Relaxed structures: CoCr2Se4

Biaxial strain was applied to CoCr2Se4 in the (001) plane. Positive strain is tensile. The atoms and the rest of the lattice relaxed, so that the only stress is the imposed one.

CoCr2Se4 (C2/m), spin-polarized, relaxed in PBEsol:
{"group": "C2/m", "cell": {"a": 12.334, "b": 3.597, "c": 6.192, "beta": 118.82}, "sites": [["Co", "2a", 0, 0, 0], ["Cr", "4i", 0.241, 0.5, 0.72], ["Se", "4i", 0.1131, 0, 0.4451], ["Se", "4i", 0.1272, 0.5, 0.9698]]}

CoCr2Se4 (C2/m), -1.5% biaxial strain in the (001) plane, spin-polarized, relaxed in PBEsol:
{"group": "C2/m", "cell": {"a": 12.149, "b": 3.543, "c": 6.15, "beta": 117.87}, "sites": [["Co", "2a", 0, 0, 0], ["Cr", "4i", 0.2387, 0.5, 0.7157], ["Se", "4i", 0.1101, 0, 0.4419], ["Se", "4i", 0.1286, 0.5, 0.9739]]}

CoCr2Se4 (C2/m), +1.5% biaxial strain in the (001) plane, spin-polarized, relaxed in PBEsol:
{"group": "C2/m", "cell": {"a": 12.519, "b": 3.651, "c": 6.155, "beta": 119.4}, "sites": [["Co", "2a", 0, 0, 0], ["Cr", "4i", 0.2424, 0.5, 0.7226], ["Se", "4i", 0.1155, 0, 0.4479], ["Se", "4i", 0.1262, 0.5, 0.9675]]}

CoCr2Se4 (C2/m), +3% biaxial strain in the (001) plane, spin-polarized, relaxed in PBEsol:
{"group": "C2/m", "cell": {"a": 12.481, "b": 3.705, "c": 6.119, "beta": 118.16}, "sites": [["Co", "2a", 0, 0, 0], ["Cr", "4i", 0.2437, 0.5, 0.7623], ["Se", "4i", 0.1179, 0, 0.7853], ["Se", "4i", 0.1253, 0.5, 0.2852]]}

CoCr2Se4 (C2/m), +3% biaxial strain in the (001) plane, other dimensions held, spin-polarized, relaxed in PBEsol:
{"group": "C2/m", "cell": {"a": 12.677, "b": 3.705, "c": 6.236, "beta": 119.32}, "sites": [["Co", "2a", 0, 0, 0], ["Cr", "4i", 0.2422, 0.5, 0.7616], ["Se", "4i", 0.1179, 0, 0.7888], ["Se", "4i", 0.127, 0.5, 0.2841]]}
